Crystal record: TaPt2 (I4/mmm)

The starting structure is a calculated one from the Alexandria database (agm002189800).

We optimised the atoms and lattice with plane-wave r2SCAN in our DFT code, keeping the symmetry. For comparison we relaxed it with the hybrid HSE06 (our DFT code).

Computing times, on virtual CPUs of a shared AMD EPYC server
Method | k-points | One run
r2SCAN (our DFT code) | 11×11×11 | 22 s on 1 CPU
r2SCAN (VASP) | 11×11×11 | not given
SCAN (VASP) | 11×11×11 | not given
HSE06 (our DFT code) | 9×9×9 | 20 s on 4 CPUs
RPA@r2SCAN (VASP) | n/a | not given
One run is the wall time to compute the 3-atom cell from scratch, at fixed geometry with those k-points, plus any analysis of its bands, orbitals and charges, which differs between methods. The RPA's time for a cell covers about twenty starts of its program, on the primitive cell and several k-meshes, which count as one run.

The plasma energy is the unscreened one, from the bands' slopes on the Fermi surface, which was sampled on a fine grid of its own, and not on the k-mesh. It is not the plasmon's energy, which is shifted by transitions between bands. Among metals that have been measured, Drude fits to optical data mostly come within 10% of such values for simple and noble metals. They are up to about 40% lower for transition metals and their compounds, and lower still for strongly correlated ones. The mean over directions is a root mean square. Spin-orbit coupling can matter with Pt and Ta: in tests on metals with 5d elements, it lowered the plasma energy by 5% typically and 17% at most. The product ρλ of resistivity and mean free path follows from the Fermi surface alone, which was sampled on a fine grid of its own, and not on the k-mesh. It assumes one mean free path λ for all electrons, and gives neither ρ nor λ by itself. The smaller it is, the less resistivity a thin film's or wire's surfaces add. As a guide to real films it is rough: among metals that have been measured, fits to resistivity against thickness match it for some, and are larger for most, at times tenfold. The mean over directions is a harmonic one. Spin-orbit coupling can matter with Pt and Ta: in tests on W and Pt, it raised ρλ by 10 to 25%. HSE06 tends to make a metal's bands too wide and its moments too large, so a GGA is often nearer to measurement.

data_TaPt2
_symmetry_space_group_name_H-M 'I4/mmm'
_symmetry_Int_Tables_number 139
_cell_length_a 3.39
_cell_length_b 3.39
_cell_length_c 8.434
_cell_angle_alpha 90
_cell_angle_beta 90
_cell_angle_gamma 90
loop_
_atom_site_label
_atom_site_fract_x
_atom_site_fract_y
_atom_site_fract_z
Ta1 0 0 0
Pt1 0 0 0.3381

Formation energy (eV/atom): r2SCAN gives −0.811, HSE06 gives −0.941
Volume per atom (Å³): r2SCAN gives 16.15, HSE06 gives 16.05
Drude plasma energy (mean over directions), in eV: r2SCAN gives 4.67
Resistivity times mean free path, ρλ (mean over directions), in 10⁻¹⁶ Ω m²: r2SCAN gives 14.3

It has no band gap in r2SCAN, and the states at the Fermi level are mainly Ta d and Pt d. It has none in HSE06 either. GAM in the program VASP disagrees on the formation energy, giving −0.573 eV/atom. The force field EAM has no result, as it relaxes the crystal to another structure.

At 0 K, r2SCAN finds no imaginary vibration at the zone centre, though PBEsol in our DFT code finds an imaginary vibration in a supercell of 192 atoms, which may only come from too few k-points. The RPA's numerical error is about 5 meV per atom in a crystal with a clear gap and 15 in one without, or at times three times that, so it doesn't resolve smaller differences. In RPA@r2SCAN (VASP), at the r2SCAN geometry, this crystal's formation energy from the elements is −0.796 eV/atom.